Relaxed structures: YPtNi

Films of YPtNi with (10-10) faces were cut to different thicknesses. Each has the bulk's composition, and bare surfaces. Indices refer to the conventional cell of the ordered crystal (P-62m). The in-plane lattice was held at the bulk's, and all atoms relaxed.

YPtNi (P-62m), relaxed in PBEsol:
{"group": "P-62m", "cell": {"a": 6.772, "c": 3.86}, "sites": [["Ni", "1a", 0, 0, 0], ["Ni", "2d", "1/3", "2/3", 0.5], ["Pt", "3g", 0, 0.2451, 0.5], ["Y", "3f", 0, 0.602, 0]]}

The (10-10) surface of YPtNi (P-62m), 5.9 Å film, relaxed in r2SCAN:
9
Lattice="6.8333 0 0 0 3.8802 0 0 0 17.6718" pbc="T T F"
Y 4.668 0 6.603
Ni 0.091 1.94 6.963
Pt 2.592 1.94 7.357
Y 0.706 0 8.836
Ni 3.372 0 8.836
Pt 5.137 1.94 8.836
Pt 2.592 1.94 10.315
Ni 0.091 1.94 10.709
Y 4.668 0 11.068

The (10-10) surface of YPtNi (P-62m), 5.9 Å film, relaxed in PBEsol:
9
Lattice="6.7716 0 0 0 3.8602 0 0 0 17.6718" pbc="T T F"
Y 4.641 0 6.617
Ni 0.082 1.93 6.985
Pt 2.572 1.93 7.367
Y 0.698 0 8.836
Ni 3.344 0 8.836
Pt 5.069 1.93 8.836
Pt 2.572 1.93 10.305
Ni 0.082 1.93 10.687
Y 4.641 0 11.055

The (10-10) surface of YPtNi (P-62m), 11.7 Å film, relaxed in r2SCAN:
18
Lattice="6.8333 0 0 0 3.8802 0 0 0 23.5378" pbc="T T F"
Y 4.585 0 6.583
Ni 0.039 1.94 6.882
Pt 2.551 1.94 7.419
Y 0.7 0 8.701
Pt 5.13 1.94 8.768
Ni 3.404 0 8.879
Pt 2.607 1.94 10.333
Ni 0.064 1.94 10.737
Y 4.837 0 11.175
Y 1.421 0 12.362
Ni 3.48 1.94 12.801
Pt 6.023 1.94 13.205
Ni 6.821 0 14.658
Y 4.117 0 14.837
Pt 1.714 1.94 14.769
Pt 5.967 1.94 16.119
Ni 3.456 1.94 16.656
Y 1.168 0 16.955

The (10-10) surface of YPtNi (P-62m), 11.7 Å film, relaxed in PBEsol:
18
Lattice="6.7716 0 0 0 3.8602 0 0 0 23.5378" pbc="T T F"
Y 4.57 0 6.625
Ni 0.037 1.93 6.935
Pt 2.534 1.93 7.449
Y 0.692 0 8.74
Pt 5.068 1.93 8.806
Ni 3.372 0 8.897
Pt 2.585 1.93 10.337
Ni 0.053 1.93 10.748
Y 4.791 0 11.187
Y 1.405 0 12.351
Ni 3.438 1.93 12.79
Pt 5.97 1.93 13.201
Ni 6.758 0 14.64
Pt 1.682 1.93 14.732
Y 4.077 0 14.798
Pt 5.919 1.93 16.089
Ni 3.422 1.93 16.602
Y 1.185 0 16.913

The (10-10) surface of YPtNi (P-62m), 17.6 Å film, relaxed in r2SCAN:
27
Lattice="6.8333 0 0 0 3.8802 0 0 0 29.4039" pbc="T T F"
Y 4.564 0 6.55
Ni 0.023 1.94 6.851
Pt 2.529 1.94 7.386
Y 0.679 0 8.672
Pt 5.109 1.94 8.735
Ni 3.38 0 8.843
Pt 2.584 1.94 10.301
Ni 0.042 1.94 10.721
Y 4.824 0 11.133
Y 1.386 0 12.34
Ni 3.458 1.94 12.738
Pt 6.036 1.94 13.247
Ni 0.052 0 14.702
Y 4.164 0 14.702
Pt 1.722 1.94 14.702
Pt 6.036 1.94 16.157
Ni 3.458 1.94 16.666
Y 1.386 0 17.064
Y 4.824 0 18.271
Ni 0.042 1.94 18.683
Pt 2.584 1.94 19.103
Ni 3.38 0 20.561
Y 0.679 0 20.732
Pt 5.109 1.94 20.669
Pt 2.529 1.94 22.018
Ni 0.023 1.94 22.553
Y 4.564 0 22.854

The (10-10) surface of YPtNi (P-62m), 17.6 Å film, relaxed in PBEsol:
27
Lattice="6.7716 0 0 0 3.8602 0 0 0 29.4039" pbc="T T F"
Y 4.553 0 6.618
Ni 0.022 1.93 6.932
Pt 2.514 1.93 7.442
Y 0.672 0 8.741
Pt 5.048 1.93 8.799
Ni 3.35 0 8.886
Pt 2.562 1.93 10.331
Ni 0.029 1.93 10.76
Y 4.778 0 11.171
Y 1.376 0 12.355
Ni 3.426 1.93 12.756
Pt 5.983 1.93 13.265
Ni 0.048 0 14.702
Y 4.115 0 14.702
Pt 1.696 1.93 14.702
Pt 5.983 1.93 16.139
Ni 3.426 1.93 16.648
Y 1.376 0 17.049
Y 4.778 0 18.233
Ni 0.029 1.93 18.644
Pt 2.562 1.93 19.073
Ni 3.35 0 20.518
Pt 5.048 1.93 20.605
Y 0.672 0 20.663
Pt 2.514 1.93 21.961
Ni 0.022 1.93 22.472
Y 4.553 0 22.786
